Relaxed structures from a DFT study of interstitial Ru in ZnTe (F-43m)

They can include metastable forms and reference structures, such as a clean host or a free molecule. Learned potentials proposed many of the starting structures, and made any amorphous part.

A periodic cell (RuTe27Zn27, charge +2), relaxed in r2SCAN+rVV10:
55
Lattice="9.1221 0 -9.1221 0 9.1221 -9.1221 9.1221 9.1221 0" pbc="T T T"
Te 10.631 10.633 -16.735
Te 13.701 13.669 -16.659
Te 16.729 16.731 -16.73
Zn 12.137 9.141 -15.228
Te 10.65 7.594 -13.682
Te 7.602 10.643 -13.679
Te 13.688 10.714 -13.682
Te 10.706 13.673 -13.665
Ru 13.683 13.686 -13.679
Te 16.655 13.667 -13.704
Te 13.68 16.662 -13.687
Zn 9.115 9.115 -12.2
Zn 9.118 3.024 -12.134
Zn 6.154 6.164 -12.089
Zn 15.235 9.136 -12.13
Zn 12.061 12.074 -12.059
Te 13.681 7.593 -10.651
Te 13.664 13.668 -10.706
Te 10.646 4.559 -10.647
Te 7.634 7.613 -10.611
Te 4.566 10.643 -10.644
Te 10.6 10.577 -10.604
Te 16.735 10.634 -10.63
Te 7.6 13.673 -10.646
Te 10.635 16.732 -10.636
Zn 9.122 0.002 -9.12
Zn 6.111 3.023 -9.123
Zn 12.137 3.023 -9.118
Zn 9.122 6.038 -9.123
Zn 3.006 6.127 -9.111
Zn 6.045 9.115 -9.13
Zn 12.201 9.116 -9.116
Zn 9.126 12.187 -9.125
Te 7.598 4.559 -7.598
Te 4.563 7.595 -7.594
Te 10.608 7.613 -7.642
Te 7.645 10.576 -7.649
Te 13.677 10.642 -7.602
Te 10.643 13.673 -7.602
Zn 12.088 6.165 -6.157
Zn 6.188 12.068 -6.186
Zn 6.117 0.02 -6.114
Zn 9.129 3.025 -6.107
Zn 3.048 3.051 -6.074
Zn 0.01 6.126 -6.116
Zn 6.076 6.076 -6.074
Zn 9.132 9.113 -6.048
Te 4.561 4.556 -4.561
Te 7.594 7.596 -4.565
Te 10.641 10.643 -4.568
Zn 3.007 0.021 -3.006
Zn 6.076 3.051 -3.048
Zn 3.048 6.076 -3.047
Zn 9.112 6.127 -3.003
Zn 6.119 6.125 -0.009

A periodic cell (RuTe27Zn27, charge +2, atomic moments summing to 1.8 μB), relaxed in r2SCAN+rVV10:
55
Lattice="9.1221 0 -9.1221 0 9.1221 -9.1221 9.1221 9.1221 0" pbc="T T T"
Zn 15.254 15.235 -18.214
Te 10.647 10.602 -16.728
Te 16.699 16.775 -16.708
Te 13.705 13.654 -16.63
Zn 18.197 15.237 -15.253
Zn 9.185 12.173 -15.245
Te 10.606 7.544 -13.677
Te 13.681 10.523 -13.685
Te 7.65 10.72 -13.665
Ru 13.68 13.478 -13.686
Te 10.759 13.655 -13.661
Te 16.609 13.651 -13.709
Te 13.686 16.954 -13.68
Zn 6.015 6.242 -12.216
Zn 9.084 9.097 -12.206
Zn 12.087 11.99 -12.072
Zn 18.187 12.17 -12.12
Zn 9.17 15.239 -12.112
Te 13.658 13.653 -10.736
Te 10.668 16.775 -10.657
Te 10.624 4.554 -10.639
Te 13.67 7.545 -10.62
Te 7.592 7.584 -10.649
Te 10.599 10.536 -10.601
Te 16.717 10.604 -10.641
Te 4.582 10.719 -10.602
Te 7.627 13.687 -10.627
Zn 6.129 3.052 -9.159
Zn 6.035 9.097 -9.158
Zn 12.114 15.232 -9.151
Zn 12.117 3.054 -9.082
Zn 9.123 6.078 -9.122
Zn 12.21 9.1 -9.085
Zn 9.124 12.17 -9.123
Zn 9.122 18.239 -9.122
Te 7.62 4.554 -7.608
Te 4.572 7.543 -7.626
Te 10.651 7.584 -7.599
Te 7.644 10.536 -7.648
Te 13.663 10.716 -7.642
Te 10.616 13.685 -7.618
Zn 6.161 11.989 -6.17
Zn 6.136 0.176 -6.128
Zn 3.035 3.091 -6.083
Zn 6.094 6.058 -6.082
Zn 2.993 9.034 -6.127
Zn 12.23 6.251 -6.028
Zn 9.162 9.099 -6.04
Te 4.561 4.562 -4.562
Te 7.637 7.545 -4.571
Te 10.595 10.716 -4.58
Zn 2.991 0.176 -2.99
Zn 6.09 3.093 -3.038
Zn 3.03 6.058 -3.04
Zn 6.13 9.035 -2.996

A periodic cell (RuTe27Zn27, charge +4), relaxed in r2SCAN+rVV10:
55
Lattice="9.1221 0 -9.1221 0 9.1221 -9.1221 9.1221 9.1221 0" pbc="T T T"
Te 13.756 13.602 -16.803
Te 10.706 10.676 -16.668
Te 16.685 16.665 -16.686
Te 10.666 7.563 -13.688
Te 13.745 10.6 -13.74
Te 16.796 13.607 -13.749
Te 13.674 16.58 -13.698
Te 7.626 10.636 -13.586
Te 10.833 13.795 -13.608
Zn 6.336 6.08 -12.224
Zn 9.188 9.06 -12.16
Zn 12.181 11.957 -12.197
Ru 11.975 15.508 -12.033
Te 13.56 13.827 -10.859
Te 10.665 4.525 -10.665
Te 13.696 7.561 -10.668
Te 4.606 10.622 -10.656
Te 16.674 10.674 -10.71
Te 7.654 13.675 -10.667
Te 7.635 7.602 -10.634
Te 10.647 10.607 -10.648
Te 10.532 16.911 -10.455
Zn 9.186 6.074 -9.196
Zn 12.172 9.064 -9.191
Zn 6.115 9.139 -9.127
Zn 9.152 12.171 -9.142
Zn 3.047 6.136 -9.018
Zn 8.866 0.275 -8.864
Zn 6.294 2.853 -8.867
Te 10.63 7.602 -7.653
Te 7.611 4.656 -7.605
Te 4.604 7.626 -7.601
Te 7.65 10.631 -7.642
Te 13.592 10.638 -7.628
Te 10.668 13.666 -7.628
Zn 12.21 6.065 -6.355
Zn 8.878 2.863 -6.271
Zn 6.251 0.246 -6.246
Zn 0.065 6.07 -6.081
Zn 9.143 9.141 -6.109
Zn 6.133 12.131 -6.127
Zn 3.043 3.1 -6.045
Zn 6.054 6.118 -6.03
Zn 3.054 9.072 -6.046
Te 4.573 4.564 -4.562
Te 7.633 7.623 -4.586
Te 10.669 10.617 -4.593
Zn 3.085 0.103 -3.068
Zn 0.07 3.038 -3.061
Zn 6.058 9.069 -3.054
Zn 6.062 3.106 -3.027
Zn 3.05 6.062 -3.046
Zn 9.065 6.162 -3.01
Zn 3.059 3.034 -0.066
Zn 6.093 6.067 -0.066

A periodic cell (RuTe27Zn27, charge +4, atomic moments summing to 1.6 μB), relaxed in r2SCAN+rVV10:
55
Lattice="9.1221 0 -9.1221 0 9.1221 -9.1221 9.1221 9.1221 0" pbc="T T T"
Te 10.711 10.661 -16.701
Te 13.718 13.657 -16.723
Te 16.742 16.696 -16.739
Te 10.66 7.568 -13.684
Te 13.74 10.56 -13.708
Te 10.681 13.547 -13.683
Te 16.758 13.633 -13.715
Te 13.858 16.777 -13.726
Te 7.659 10.666 -13.643
Ru 11.842 15.593 -12.52
Zn 6.304 6.114 -12.186
Zn 9.166 9.09 -12.174
Zn 12.17 11.911 -12.181
Te 13.312 14.024 -11.031
Te 16.698 10.643 -10.754
Te 10.673 4.544 -10.653
Te 13.698 7.546 -10.653
Te 7.648 7.609 -10.605
Te 4.602 10.645 -10.629
Te 10.644 10.563 -10.603
Te 7.636 13.661 -10.631
Te 10.632 16.766 -10.499
Zn 9.193 6.077 -9.154
Zn 12.175 9.028 -9.15
Zn 6.113 9.154 -9.108
Zn 9.142 12.143 -9.123
Zn 8.974 0.241 -8.984
Zn 6.352 2.784 -8.889
Zn 3.037 6.111 -8.912
Te 13.606 10.656 -7.653
Te 7.592 4.624 -7.638
Te 4.621 7.609 -7.574
Te 10.649 7.573 -7.582
Te 7.619 10.643 -7.601
Te 10.629 13.635 -7.575
Zn 6.26 0.247 -6.268
Zn 9.022 2.997 -6.221
Zn 12.24 6.113 -6.157
Zn 0.03 6.094 -6.064
Zn 3.046 9.088 -6.06
Zn 9.132 9.137 -6.103
Zn 6.092 12.143 -6.085
Zn 3.056 3.079 -6.035
Zn 6.079 6.08 -6.035
Te 4.578 4.549 -4.551
Te 7.658 7.571 -4.582
Te 10.644 10.63 -4.581
Zn 0.062 3.079 -3.052
Zn 6.075 9.017 -3.065
Zn 3.06 0.133 -3.042
Zn 6.091 3.078 -3.039
Zn 3.052 6.071 -3.048
Zn 9.085 6.103 -3.001
Zn 3.069 3.074 -0.022
Zn 6.089 6.077 -0.02

A periodic cell (RuTe27Zn27, charge +4, atomic moments summing to 3.3 μB), relaxed in r2SCAN+rVV10:
55
Lattice="9.1221 0 -9.1221 0 9.1221 -9.1221 9.1221 9.1221 0" pbc="T T T"
Te 10.714 10.639 -16.719
Te 13.709 13.666 -16.737
Te 16.739 16.661 -16.742
Te 10.666 7.581 -13.69
Te 13.712 10.628 -13.708
Te 10.639 13.637 -13.711
Te 16.737 13.667 -13.712
Te 13.745 16.775 -13.736
Te 7.636 10.642 -13.64
Zn 6.211 6.109 -12.188
Zn 9.172 9.093 -12.175
Zn 12.179 12.039 -12.162
Ru 12.169 15.242 -12.188
Te 10.657 4.549 -10.661
Te 13.687 7.577 -10.668
Te 16.718 10.639 -10.72
Te 7.621 7.612 -10.635
Te 4.596 10.647 -10.63
Te 10.637 10.62 -10.633
Te 7.619 13.663 -10.636
Te 13.708 13.651 -10.639
Te 10.622 16.77 -10.602
Zn 9.169 6.094 -9.164
Zn 12.175 9.086 -9.166
Zn 6.113 9.149 -9.117
Zn 9.131 12.165 -9.119
Zn 8.958 0.206 -8.96
Zn 6.225 2.937 -9.013
Zn 3.046 6.111 -9.004
Te 7.613 4.61 -7.617
Te 4.602 7.612 -7.601
Te 10.639 7.604 -7.612
Te 7.614 10.646 -7.606
Te 13.638 10.642 -7.639
Te 10.642 13.664 -7.607
Zn 6.283 0.212 -6.284
Zn 9.004 2.933 -6.232
Zn 12.198 6.112 -6.195
Zn 3.057 3.078 -6.066
Zn 0.043 6.091 -6.064
Zn 6.07 6.09 -6.053
Zn 3.062 9.098 -6.059
Zn 9.127 9.146 -6.103
Zn 6.1 12.172 -6.099
Te 4.567 4.552 -4.562
Te 7.62 7.604 -4.587
Te 10.64 10.643 -4.589
Zn 0.035 3.079 -3.059
Zn 3.049 6.08 -3.051
Zn 6.063 9.091 -3.059
Zn 3.058 0.142 -3.046
Zn 6.077 3.08 -3.047
Zn 9.04 6.11 -3.026
Zn 3.056 3.081 -0.034
Zn 6.065 6.087 -0.042

A periodic cell (RuTe27Zn27, atomic moments summing to 1.9 μB), relaxed in r2SCAN+rVV10:
55
Lattice="9.1221 0 -9.1221 0 9.1221 -9.1221 9.1221 9.1221 0" pbc="T T T"
Te 13.683 13.677 -16.769
Te 10.641 10.635 -16.727
Te 16.726 16.721 -16.728
Te 10.641 7.594 -13.681
Te 7.602 10.636 -13.68
Te 13.682 10.605 -13.684
Te 10.611 13.68 -13.685
Ru 13.678 13.703 -13.665
Te 16.757 13.68 -13.683
Te 13.684 16.762 -13.684
Zn 6.087 6.102 -12.15
Zn 9.121 9.121 -12.167
Zn 12.147 12.151 -12.137
Te 10.64 4.556 -10.647
Te 7.602 7.593 -10.643
Te 13.679 7.596 -10.645
Te 4.565 10.636 -10.644
Te 10.64 10.628 -10.641
Te 16.725 10.635 -10.641
Te 7.603 13.673 -10.643
Te 13.683 13.681 -10.601
Te 10.64 16.722 -10.641
Zn 9.123 0.004 -9.122
Zn 6.093 3.031 -9.112
Zn 3.027 6.095 -9.112
Zn 9.124 6.078 -9.122
Zn 6.078 9.123 -9.123
Zn 12.169 9.12 -9.119
Zn 9.122 12.166 -9.122
Te 7.603 4.557 -7.602
Te 4.565 7.596 -7.602
Te 10.643 7.592 -7.602
Te 7.601 10.633 -7.604
Te 13.679 10.636 -7.604
Te 10.641 13.671 -7.604
Zn 6.096 0.015 -6.095
Zn 3.042 3.044 -6.08
Zn 9.12 3.032 -6.089
Zn 0.004 6.092 -6.093
Zn 6.083 6.083 -6.081
Zn 12.165 6.099 -6.095
Zn 3.032 9.117 -6.09
Zn 9.123 9.122 -6.079
Zn 6.094 12.157 -6.098
Te 4.561 4.555 -4.562
Te 7.602 7.595 -4.565
Te 10.641 10.635 -4.567
Zn 3.029 0.014 -3.029
Zn 0.005 3.03 -3.034
Zn 6.083 3.045 -3.042
Zn 3.041 6.083 -3.041
Zn 9.121 6.092 -3.03
Zn 6.093 9.119 -3.033
Zn 3.029 3.029 -0.013
Zn 6.096 6.095 -0.011

A periodic cell (RuTe27Zn27, charge -2), relaxed in r2SCAN+rVV10:
55
Lattice="9.1221 0 -9.1221 0 9.1221 -9.1221 9.1221 9.1221 0" pbc="T T T"
Te 10.704 10.576 -16.785
Te 13.764 13.665 -16.765
Te 16.807 16.676 -16.803
Zn 9.142 12.036 -15.281
Zn 15.3 18.212 -15.3
Zn 12.284 15.184 -15.177
Zn 14.111 13.135 -14.121
Te 10.432 13.749 -13.868
Te 16.768 13.626 -13.785
Te 10.657 7.561 -13.716
Te 7.633 10.583 -13.708
Te 13.722 16.897 -13.704
Te 13.597 10.573 -13.587
Ru 12.678 14.471 -12.682
Zn 15.194 15.152 -12.305
Zn 9.142 9.072 -12.152
Zn 6.121 12.14 -12.178
Zn 12.062 12.192 -12.043
Te 10.661 4.538 -10.663
Te 7.594 7.548 -10.7
Te 13.715 7.562 -10.66
Te 16.787 10.571 -10.704
Te 7.657 13.644 -10.667
Te 10.745 16.643 -10.741
Te 4.611 10.644 -10.619
Te 10.604 10.598 -10.604
Te 13.876 13.756 -10.434
Zn 6.122 15.157 -9.169
Zn 9.23 18.178 -9.224
Zn 3.112 6.077 -9.077
Zn 9.137 6.096 -9.137
Zn 12.152 9.071 -9.141
Zn 6.237 9.152 -9.104
Zn 15.281 12.031 -9.142
Zn 9.059 12.057 -9.053
Zn 3.094 12.2 -9.117
Te 10.672 13.641 -7.654
Te 7.632 4.491 -7.637
Te 4.62 7.626 -7.606
Te 10.687 7.561 -7.595
Te 13.704 10.58 -7.635
Te 7.492 10.734 -7.491
Zn 9.105 9.163 -6.225
Zn 6.126 6.058 -6.127
Zn 3.099 9.106 -6.074
Zn 12.187 12.14 -6.117
Zn 9.169 15.151 -6.115
Te 4.598 4.527 -4.594
Te 7.609 7.622 -4.623
Te 10.632 10.639 -4.608
Zn 3.074 0.104 -3.064
Zn 3.067 6.061 -3.066
Zn 9.084 6.082 -3.107
Zn 6.083 9.098 -3.097
Zn 9.129 12.19 -3.091

A periodic cell (RuTe27Zn27, charge -4), relaxed in r2SCAN+rVV10:
55
Lattice="9.1221 0 -9.1221 0 9.1221 -9.1221 9.1221 9.1221 0" pbc="T T T"
Te 13.888 13.568 -16.902
Te 16.766 16.705 -16.768
Te 10.674 10.635 -16.746
Zn 9.194 12.181 -15.19
Zn 12.484 14.998 -15.197
Zn 15.237 18.195 -15.234
Zn 14.204 13.034 -14.214
Te 16.918 13.515 -13.937
Te 10.664 7.582 -13.721
Te 7.649 10.615 -13.73
Te 10.45 13.848 -13.733
Te 13.673 16.944 -13.668
Te 13.646 10.496 -13.622
Ru 12.886 14.414 -12.794
Zn 15.28 15.011 -12.53
Zn 6.101 12.099 -12.187
Zn 9.146 9.107 -12.148
Zn 12.206 12.209 -12.101
Te 7.612 7.476 -10.807
Te 10.668 4.514 -10.675
Te 13.711 7.578 -10.661
Te 16.742 10.632 -10.68
Te 7.631 13.618 -10.669
Te 10.679 16.62 -10.704
Te 4.591 10.59 -10.634
Te 10.669 10.631 -10.641
Te 13.854 13.972 -10.381
Zn 6.233 9.05 -9.193
Zn 15.143 12.137 -9.202
Zn 9.195 18.183 -9.213
Zn 9.136 6.098 -9.144
Zn 12.136 9.067 -9.113
Zn 9.075 12.026 -9.096
Zn 3.1 12.156 -9.136
Zn 3.033 6.085 -9.009
Te 7.623 4.495 -7.645
Te 10.776 7.45 -7.582
Te 4.594 7.653 -7.606
Te 7.569 10.578 -7.585
Te 13.705 10.594 -7.635
Te 10.648 13.61 -7.646
Zn 6.112 6.064 -6.155
Zn 9.182 9.061 -6.239
Zn 0.085 6.063 -6.144
Zn 3.089 9.128 -6.095
Zn 12.171 12.102 -6.106
Te 4.585 4.521 -4.6
Te 7.587 7.634 -4.635
Te 10.635 10.582 -4.593
Zn 3.064 6.063 -3.068
Zn 8.986 6.086 -3.084
Zn 6.107 9.096 -3.085
Zn 9.141 12.149 -3.105
Zn 3.025 0.029 -3.021
Zn 6.14 6.058 -0.089

A periodic cell (RuTe27Zn27, charge -3, atomic moments summing to 0.6 μB), relaxed in r2SCAN+rVV10:
55
Lattice="9.1221 0 -9.1221 0 9.1221 -9.1221 9.1221 9.1221 0" pbc="T T T"
Te 10.702 10.599 -16.777
Te 13.836 13.601 -16.828
Te 16.79 16.678 -16.791
Zn 9.175 12.105 -15.261
Zn 15.292 18.203 -15.265
Zn 12.388 15.059 -15.164
Zn 14.148 13.093 -14.139
Te 16.849 13.572 -13.885
Te 10.448 13.766 -13.784
Te 10.672 7.562 -13.736
Te 7.658 10.599 -13.719
Te 13.676 16.932 -13.715
Te 13.629 10.524 -13.613
Ru 12.774 14.441 -12.684
Zn 15.23 15.099 -12.463
Zn 9.164 9.082 -12.162
Zn 6.118 12.122 -12.189
Zn 12.162 12.186 -12.05
Te 7.601 7.517 -10.779
Te 10.664 4.521 -10.677
Te 13.722 7.558 -10.667
Te 16.771 10.59 -10.71
Te 7.653 13.628 -10.675
Te 10.71 16.639 -10.731
Te 4.612 10.616 -10.634
Te 10.653 10.595 -10.619
Te 13.936 13.88 -10.391
Zn 9.126 6.091 -9.161
Zn 6.244 9.099 -9.153
Zn 15.218 12.042 -9.178
Zn 6.128 15.148 -9.193
Zn 9.209 18.18 -9.218
Zn 3.081 6.079 -9.087
Zn 12.147 9.039 -9.121
Zn 9.076 12.03 -9.085
Zn 3.106 12.182 -9.135
Te 7.628 4.484 -7.654
Te 10.683 13.618 -7.676
Te 10.726 7.475 -7.586
Te 4.608 7.631 -7.625
Te 13.705 10.566 -7.634
Te 7.534 10.656 -7.541
Zn 6.117 6.056 -6.157
Zn 9.145 9.101 -6.244
Zn 9.21 15.151 -6.15
Zn 3.106 9.107 -6.094
Zn 12.181 12.117 -6.118
Te 4.595 4.52 -4.607
Te 7.598 7.616 -4.642
Te 10.628 10.61 -4.614
Zn 3.067 6.059 -3.073
Zn 9.046 6.085 -3.105
Zn 6.095 9.085 -3.103
Zn 9.131 12.178 -3.112
Zn 3.049 0.078 -3.045

A periodic cell (RuTe27Zn27, charge -1, atomic moments summing to 0.9 μB), relaxed in r2SCAN+rVV10:
55
Lattice="9.1221 0 -9.1221 0 9.1221 -9.1221 9.1221 9.1221 0" pbc="T T T"
Te 10.698 10.578 -16.78
Te 13.762 13.64 -16.786
Te 16.793 16.672 -16.79
Zn 9.106 12.024 -15.308
Zn 12.259 15.179 -15.286
Zn 15.31 18.216 -15.285
Zn 14.138 13.139 -14.164
Te 10.439 13.755 -13.881
Te 16.767 13.61 -13.78
Te 10.66 7.553 -13.714
Te 7.63 10.588 -13.69
Te 13.709 16.838 -13.697
Te 13.618 10.584 -13.609
Ru 12.665 14.481 -12.703
Zn 15.272 15.133 -12.254
Zn 9.168 9.081 -12.161
Zn 6.111 12.153 -12.173
Zn 12.111 12.154 -12.059
Te 10.657 4.536 -10.667
Te 7.616 7.579 -10.686
Te 13.715 7.557 -10.668
Te 16.785 10.569 -10.697
Te 7.655 13.641 -10.663
Te 10.725 16.661 -10.722
Te 4.615 10.636 -10.625
Te 10.618 10.618 -10.607
Te 13.881 13.749 -10.427
Zn 12.169 9.076 -9.16
Zn 6.126 15.164 -9.171
Zn 9.208 18.183 -9.197
Zn 3.091 6.098 -9.066
Zn 9.141 6.087 -9.15
Zn 6.23 9.165 -9.093
Zn 15.302 12.004 -9.107
Zn 9.062 12.064 -9.05
Zn 3.076 12.177 -9.138
Te 7.623 4.513 -7.636
Te 4.618 7.631 -7.601
Te 10.665 7.588 -7.624
Te 13.696 10.569 -7.615
Te 10.671 13.642 -7.649
Te 7.491 10.746 -7.491
Zn 9.095 9.177 -6.217
Zn 6.114 6.069 -6.112
Zn 3.082 9.104 -6.072
Zn 12.186 12.15 -6.105
Zn 9.165 15.155 -6.118
Te 4.597 4.532 -4.591
Te 7.611 7.625 -4.62
Te 10.637 10.633 -4.61
Zn 3.068 0.103 -3.056
Zn 3.065 6.056 -3.066
Zn 9.07 6.095 -3.083
Zn 6.085 9.098 -3.084
Zn 9.136 12.171 -3.081

A periodic cell (RuTe27Zn27, charge +1, atomic moments summing to 1 μB), relaxed in r2SCAN+rVV10:
55
Lattice="9.1221 0 -9.1221 0 9.1221 -9.1221 9.1221 9.1221 0" pbc="T T T"
Zn 12.14 12.179 -18.197
Zn 15.242 15.215 -18.202
Te 10.666 10.599 -16.715
Te 16.705 16.776 -16.719
Te 13.707 13.669 -16.632
Zn 9.212 12.178 -15.223
Zn 18.176 15.22 -15.24
Te 10.596 7.533 -13.679
Te 13.682 10.45 -13.687
Te 7.654 10.707 -13.671
Te 10.765 13.674 -13.652
Ru 13.683 13.695 -13.682
Te 16.6 13.667 -13.715
Te 13.685 16.928 -13.681
Zn 6.041 6.243 -12.181
Zn 9.11 9.11 -12.188
Zn 12.172 11.979 -12.15
Zn 18.159 12.174 -12.141
Zn 9.189 15.225 -12.125
Te 16.698 10.598 -10.652
Te 13.658 13.667 -10.734
Te 10.616 4.537 -10.639
Te 13.666 7.53 -10.612
Te 7.604 7.599 -10.64
Te 10.625 10.581 -10.625
Te 4.583 10.706 -10.609
Te 7.629 13.693 -10.63
Te 10.662 16.775 -10.647
Zn 15.231 12.177 -9.166
Zn 12.126 15.212 -9.162
Zn 9.123 0.019 -9.121
Zn 9.124 6.072 -9.121
Zn 6.052 9.108 -9.137
Zn 12.194 9.11 -9.109
Zn 9.123 12.157 -9.123
Te 7.627 4.538 -7.607
Te 4.577 7.529 -7.634
Te 10.641 7.6 -7.607
Te 7.617 10.581 -7.627
Te 13.661 10.705 -7.637
Te 10.614 13.691 -7.616
Zn 6.126 0.151 -6.119
Zn 3.025 3.084 -6.084
Zn 6.102 6.052 -6.084
Zn 12.205 6.249 -6.06
Zn 3.006 8.999 -6.118
Zn 9.135 9.111 -6.059
Zn 6.075 11.978 -6.094
Te 4.561 4.559 -4.562
Te 7.645 7.537 -4.569
Te 10.59 10.704 -4.575
Zn 2.998 0.151 -3
Zn 6.101 3.085 -3.037
Zn 3.022 6.052 -3.037
Zn 6.116 9.002 -3.005

A periodic cell (RuTe27Zn27, charge +1, atomic moments summing to 2.7 μB), relaxed in r2SCAN+rVV10:
55
Lattice="9.1221 0 -9.1221 0 9.1221 -9.1221 9.1221 9.1221 0" pbc="T T T"
Te 13.69 13.67 -16.777
Te 10.631 10.645 -16.737
Te 16.724 16.728 -16.725
Zn 12.149 9.158 -15.219
Te 10.658 7.61 -13.687
Te 7.601 10.641 -13.676
Te 13.68 10.695 -13.681
Ru 13.677 13.551 -13.675
Te 10.592 13.665 -13.677
Te 16.781 13.671 -13.689
Te 13.685 16.755 -13.685
Zn 6.093 6.091 -12.163
Zn 9.102 9.101 -12.185
Zn 15.223 9.158 -12.147
Zn 12.034 12.152 -12.04
Te 10.651 4.571 -10.653
Te 13.69 7.61 -10.657
Te 7.6 7.577 -10.644
Te 4.569 10.641 -10.645
Te 10.6 10.577 -10.604
Te 16.735 10.645 -10.632
Te 7.602 13.67 -10.645
Te 13.671 13.666 -10.6
Te 10.643 16.728 -10.644
Zn 6.109 3.023 -9.096
Zn 3.011 6.116 -9.095
Zn 9.124 6.069 -9.122
Zn 6.06 9.102 -9.143
Zn 12.187 9.102 -9.103
Zn 9.116 12.183 -9.115
Te 7.594 4.57 -7.596
Te 4.557 7.608 -7.591
Te 10.644 7.578 -7.602
Te 7.629 10.579 -7.632
Te 13.675 10.64 -7.603
Te 10.643 13.67 -7.601
Zn 6.202 12.171 -6.196
Zn 6.107 0.03 -6.105
Zn 3.049 3.049 -6.075
Zn 9.094 3.02 -6.111
Zn 0.03 6.119 -6.11
Zn 6.073 6.093 -6.072
Zn 12.16 6.093 -6.087
Zn 9.143 9.102 -6.058
Te 4.562 4.56 -4.562
Te 7.588 7.609 -4.558
Te 10.643 10.641 -4.569
Zn 3.054 6.093 -3.05
Zn 3.02 0.028 -3.019
Zn 0.03 3.02 -3.011
Zn 6.077 3.05 -3.047
Zn 9.098 6.116 -3.012
Zn 0.002 0 0
Zn 3.013 3.022 -0.029
Zn 6.114 6.116 -0.028

A periodic cell (RuTe27Zn27, charge +3, atomic moments summing to 0.9 μB), relaxed in r2SCAN+rVV10:
55
Lattice="9.1221 0 -9.1221 0 9.1221 -9.1221 9.1221 9.1221 0" pbc="T T T"
Te 13.762 13.61 -16.808
Te 10.683 10.721 -16.656
Te 16.702 16.695 -16.705
Te 16.817 13.613 -13.763
Te 10.671 7.582 -13.702
Te 13.75 10.596 -13.744
Te 10.758 13.691 -13.677
Te 13.727 16.583 -13.725
Te 7.631 10.654 -13.612
Zn 6.327 6.053 -12.223
Zn 3.064 9.137 -12.169
Zn 9.183 9.086 -12.175
Zn 12.204 11.988 -12.208
Ru 11.976 15.483 -12.066
Te 13.62 13.765 -10.807
Te 10.67 4.54 -10.669
Te 13.703 7.576 -10.668
Te 4.576 10.589 -10.659
Te 10.668 10.612 -10.656
Te 16.644 10.723 -10.697
Te 7.638 13.656 -10.662
Te 7.643 7.599 -10.649
Te 10.49 16.86 -10.415
Zn 9.173 6.073 -9.174
Zn 12.172 9.066 -9.171
Zn 6.115 9.124 -9.133
Zn 9.155 12.157 -9.146
Zn 6.128 3.018 -8.99
Zn 3.027 6.134 -9.034
Zn 8.873 0.339 -8.879
Te 7.594 4.638 -7.616
Te 4.592 7.615 -7.611
Te 10.65 7.58 -7.629
Te 7.654 10.615 -7.641
Te 13.605 10.646 -7.63
Te 10.67 13.65 -7.622
Zn 12.228 6.044 -6.301
Zn 6.233 0.241 -6.227
Zn 9.001 3.042 -6.131
Zn 0.071 6.085 -6.101
Zn 3.049 9.1 -6.08
Zn 9.141 9.115 -6.103
Zn 6.139 12.129 -6.132
Zn 3.034 3.065 -6.033
Zn 6.06 6.109 -6.046
Te 4.569 4.553 -4.56
Te 7.64 7.593 -4.57
Te 10.668 10.579 -4.567
Zn 0.07 3.033 -3.058
Zn 3.057 6.079 -3.055
Zn 6.085 9.08 -3.055
Zn 6.053 3.068 -3.022
Zn 9.098 6.148 -2.979
Zn 3.056 3.033 -0.06
Zn 6.106 6.077 -0.065

A periodic cell (RuTe27Zn27, charge +3, atomic moments summing to 2.6 μB), relaxed in r2SCAN+rVV10:
55
Lattice="9.1221 0 -9.1221 0 9.1221 -9.1221 9.1221 9.1221 0" pbc="T T T"
Te 10.704 10.679 -16.684
Te 13.721 13.651 -16.729
Te 16.734 16.702 -16.732
Te 13.861 16.782 -13.815
Te 10.658 7.57 -13.689
Te 13.733 10.561 -13.725
Te 16.758 13.64 -13.715
Te 7.667 10.684 -13.641
Te 10.72 13.622 -13.636
Zn 6.21 6.084 -12.2
Zn 9.151 9.077 -12.175
Zn 12.182 11.937 -12.172
Ru 12.112 15.548 -12.236
Te 13.61 13.689 -10.752
Te 10.66 4.543 -10.654
Te 13.698 7.566 -10.658
Te 16.679 10.679 -10.714
Te 7.615 7.59 -10.642
Te 4.582 10.621 -10.642
Te 10.63 10.567 -10.614
Te 7.619 13.658 -10.634
Te 10.535 16.798 -10.502
Zn 9.169 6.089 -9.152
Zn 6.138 3.056 -9.094
Zn 3.026 6.089 -9.05
Zn 6.1 9.124 -9.124
Zn 12.183 9.059 -9.138
Zn 9.131 12.144 -9.124
Zn 8.935 0.286 -8.943
Te 13.64 10.682 -7.671
Te 7.6 4.615 -7.628
Te 4.577 7.586 -7.621
Te 10.659 7.574 -7.59
Te 7.618 10.617 -7.613
Te 10.636 13.652 -7.606
Zn 6.276 0.284 -6.277
Zn 9.059 3.05 -6.172
Zn 3.048 3.066 -6.065
Zn 0.033 6.087 -6.076
Zn 6.068 6.091 -6.065
Zn 12.222 6.095 -6.144
Zn 3.048 9.072 -6.08
Zn 9.129 9.117 -6.096
Zn 6.105 12.138 -6.092
Te 4.566 4.552 -4.565
Te 7.637 7.568 -4.575
Te 10.656 10.607 -4.581
Zn 3.069 0.072 -3.06
Zn 0.053 3.052 -3.055
Zn 6.095 9.057 -3.054
Zn 6.07 3.07 -3.039
Zn 3.051 6.07 -3.045
Zn 9.091 6.097 -3.012
Zn 3.063 3.067 -0.027
Zn 6.082 6.083 -0.022
